Relaxed structures: Pt2CuAl5

Biaxial strain was applied to Pt2CuAl5 in the (010) plane. Positive strain is tensile. Indices refer to the conventional cell of the ordered crystal (Pm). The atoms and the rest of the lattice relaxed, so that the only stress is the imposed one.

Pt2CuAl5 (Pm), relaxed in r2SCAN (VASP):
{"group": "Pm", "cell": {"a": 4.491, "b": 3.019, "c": 8.824, "beta": 102.72}, "sites": [["Al", "1a", 0.0083, 0, 0.0039], ["Al", "1a", 0.2321, 0, 0.7575], ["Al", "1b", 0.3305, 0.5, 0.2545], ["Al", "1b", 0.7256, 0.5, 0.7453], ["Al", "1b", 0.9429, 0.5, 0.4897], ["Cu", "1b", 0.5029, 0.5, 0.9922], ["Pt", "1a", 0.4349, 0, 0.5063], ["Pt", "1a", 0.8229, 0, 0.2507]]}

Pt2CuAl5 (Pm), relaxed in PBEsol (VASP):
{"group": "Pm", "cell": {"a": 4.442, "b": 3.081, "c": 8.765, "beta": 102.88}, "sites": [["Al", "1a", 0.0071, 0, 0.0039], ["Al", "1a", 0.2327, 0, 0.7583], ["Al", "1b", 0.3299, 0.5, 0.2545], ["Al", "1b", 0.7231, 0.5, 0.7432], ["Al", "1b", 0.9438, 0.5, 0.4893], ["Cu", "1b", 0.5076, 0.5, 0.9942], ["Pt", "1a", 0.4318, 0, 0.5044], ["Pt", "1a", 0.824, 0, 0.2523]]}

Pt2CuAl5 (Pm), -1.5% biaxial strain in the (010) plane, relaxed in r2SCAN (VASP):
{"group": "Pm", "cell": {"a": 4.424, "b": 3.109, "c": 8.693, "beta": 102.72}, "sites": [["Al", "1a", 0.0065, 0, 0.0037], ["Al", "1a", 0.2331, 0, 0.7576], ["Al", "1b", 0.3275, 0.5, 0.2544], ["Al", "1b", 0.7247, 0.5, 0.7443], ["Al", "1b", 0.9466, 0.5, 0.4896], ["Cu", "1b", 0.5053, 0.5, 0.9931], ["Pt", "1a", 0.4342, 0, 0.5045], ["Pt", "1a", 0.8222, 0, 0.2529]]}

Pt2CuAl5 (Pm), -1.5% biaxial strain in the (010) plane, relaxed in PBEsol (VASP):
{"group": "Pm", "cell": {"a": 4.376, "b": 3.162, "c": 8.635, "beta": 102.87}, "sites": [["Al", "1a", 0.0051, 0, 0.0039], ["Al", "1a", 0.2349, 0, 0.7584], ["Al", "1b", 0.3258, 0.5, 0.254], ["Al", "1b", 0.7236, 0.5, 0.7431], ["Al", "1b", 0.9479, 0.5, 0.4891], ["Cu", "1b", 0.5084, 0.5, 0.9946], ["Pt", "1a", 0.4345, 0, 0.5031], ["Pt", "1a", 0.8198, 0, 0.2538]]}

Pt2CuAl5 (Pm), +1.5% biaxial strain in the (010) plane, relaxed in r2SCAN (VASP):
{"group": "Pm", "cell": {"a": 4.559, "b": 2.935, "c": 8.957, "beta": 102.72}, "sites": [["Al", "1a", 0.0074, 0, 0.0038], ["Al", "1a", 0.2309, 0, 0.757], ["Al", "1b", 0.3311, 0.5, 0.2549], ["Al", "1b", 0.7294, 0.5, 0.747], ["Al", "1b", 0.9428, 0.5, 0.4895], ["Cu", "1b", 0.4987, 0.5, 0.9908], ["Pt", "1a", 0.4395, 0, 0.5092], ["Pt", "1a", 0.8202, 0, 0.2478]]}

Pt2CuAl5 (Pm), +1.5% biaxial strain in the (010) plane, relaxed in PBEsol (VASP):
{"group": "Pm", "cell": {"a": 4.509, "b": 2.985, "c": 8.898, "beta": 102.87}, "sites": [["Al", "1a", 0.0079, 0, 0.0038], ["Al", "1a", 0.232, 0, 0.7583], ["Al", "1b", 0.333, 0.5, 0.2547], ["Al", "1b", 0.7252, 0.5, 0.7448], ["Al", "1b", 0.9403, 0.5, 0.4893], ["Cu", "1b", 0.5042, 0.5, 0.9933], ["Pt", "1a", 0.4329, 0, 0.5066], ["Pt", "1a", 0.8245, 0, 0.2495]]}

Pt2CuAl5 (Pm), +3% biaxial strain in the (010) plane, relaxed in r2SCAN (VASP):
{"group": "Pm", "cell": {"a": 4.626, "b": 2.865, "c": 9.09, "beta": 102.72}, "sites": [["Al", "1a", 0.2362, 0, 0.7565], ["Al", "1a", 0.9994, 0, 0.0047], ["Al", "1b", 0.3209, 0.5, 0.2564], ["Al", "1b", 0.7374, 0.5, 0.7479], ["Al", "1b", 0.9557, 0.5, 0.4878], ["Cu", "1b", 0.4883, 0.5, 0.9892], ["Pt", "1a", 0.4578, 0, 0.5126], ["Pt", "1a", 0.8043, 0, 0.2449]]}

Pt2CuAl5 (Pm), +3% biaxial strain in the (010) plane, relaxed in PBEsol (VASP):
{"group": "Pm", "cell": {"a": 4.576, "b": 2.913, "c": 9.029, "beta": 102.87}, "sites": [["Al", "1a", 0.0064, 0, 0.0038], ["Al", "1a", 0.2318, 0, 0.7579], ["Al", "1b", 0.3328, 0.5, 0.2557], ["Al", "1b", 0.7292, 0.5, 0.7461], ["Al", "1b", 0.9414, 0.5, 0.4884], ["Cu", "1b", 0.4995, 0.5, 0.992], ["Pt", "1a", 0.4386, 0, 0.5096], ["Pt", "1a", 0.8202, 0, 0.2465]]}

Pt2CuAl5 (Pm), +3% biaxial strain in the (010) plane, other dimensions held, relaxed in r2SCAN (VASP):
{"group": "Pm", "cell": {"a": 4.626, "b": 3.018, "c": 9.09, "beta": 102.72}, "sites": [["Al", "1a", 0.0097, 0, 0.0053], ["Al", "1a", 0.2289, 0, 0.7571], ["Al", "1b", 0.3399, 0.5, 0.2576], ["Al", "1b", 0.723, 0.5, 0.7434], ["Al", "1b", 0.9391, 0.5, 0.4866], ["Cu", "1b", 0.5023, 0.5, 0.9916], ["Pt", "1a", 0.4291, 0, 0.5088], ["Pt", "1a", 0.828, 0, 0.2497]]}

Pt2CuAl5 (Pm), +3% biaxial strain in the (010) plane, other dimensions held, relaxed in PBEsol (VASP):
{"group": "Pm", "cell": {"a": 4.576, "b": 3.08, "c": 9.029, "beta": 102.87}, "sites": [["Al", "1a", 0.0088, 0, 0.0057], ["Al", "1a", 0.2307, 0, 0.7585], ["Al", "1b", 0.3395, 0.5, 0.2575], ["Al", "1b", 0.7192, 0.5, 0.7405], ["Al", "1b", 0.9396, 0.5, 0.4857], ["Cu", "1b", 0.5078, 0.5, 0.9945], ["Pt", "1a", 0.4251, 0, 0.5063], ["Pt", "1a", 0.8293, 0, 0.2514]]}
